Ca3HgO4 (P4/mmm)

This crystal was built from Ca3CdO4 (P4/mmm) by replacing Cd by Hg.

Structure relaxed by PBEsol in our DFT code. Also run on that structure: the hybrid HSE06@PBE (GPAW). Relaxed separately: the machine-learned potential SevenNet-l3i5 and r2SCAN+rVV10 (our DFT code).

Computing times, on virtual CPUs of a shared Intel Xeon (Granite Rapids) server
Method | k-points | One run
PBEsol (our DFT code) | 7×7×3 | 13 s on 1 CPU
r2SCAN+rVV10 (our DFT code) | 7×7×3 | 34 s on 1 CPU
HSE06@PBE (GPAW) | 4×4×2 | not given
SevenNet-l3i5 | n/a | 1.9 s on 1 CPU
One run is the wall time to compute the 8-atom cell from scratch, at fixed geometry with those k-points, plus any analysis of its bands, orbitals and charges, which differs between methods.

Spin-orbit coupling is left out of the properties listed below, though the crystal holds Hg.

Band gap (eV): PBEsol gives 0.17, HSE06@PBE gives 1.21, r2SCAN+rVV10 gives 0.48
Formation energy (eV/atom): PBEsol gives −2.361, r2SCAN+rVV10 gives −2.557
Volume per atom (Å³): PBEsol gives 13.70, SevenNet-l3i5 gives 14.42, r2SCAN+rVV10 gives 13.77
Bulk modulus (GPa): PBEsol gives 118, SevenNet-l3i5 gives 104
Harmonic-mean electron mass (m_e): r2SCAN+rVV10 gives 0.351
Harmonic-mean hole mass (m_e): r2SCAN+rVV10 gives 0.61
Shear modulus (GPa): PBEsol gives 61, SevenNet-l3i5 gives 55
Debye temperature from elasticity (K): PBEsol gives 448, SevenNet-l3i5 gives 429
Highest TO phonon at Γ (cm⁻¹): PBEsol gives 473, SevenNet-l3i5 gives 488

At 0 K, PBEsol finds no imaginary vibration at the zone centre, though SevenNet-l3i5 finds it unstable, with imaginary vibration in a supercell of 32 atoms (down to 141i cm⁻¹).

The crystal is tetragonal (P4/mmm). Its primitive cell in fractional coordinates:
a, b, c = 3.389, 3.389, 9.541 Å; α, β, γ = 90°, 90°, 90°
O 0 0 0.2562
O 0.5 0.5 0
O 0 0 0.7438
O 0.5 0.5 0.5
Ca 0.5 0.5 0.7533
Ca 0 0 0.5
Ca 0.5 0.5 0.2467
Hg 0 0 0

Ca has 6 O at 2.33 to 2.42 Å; Hg has 6 O at 2.40 to 2.44 Å.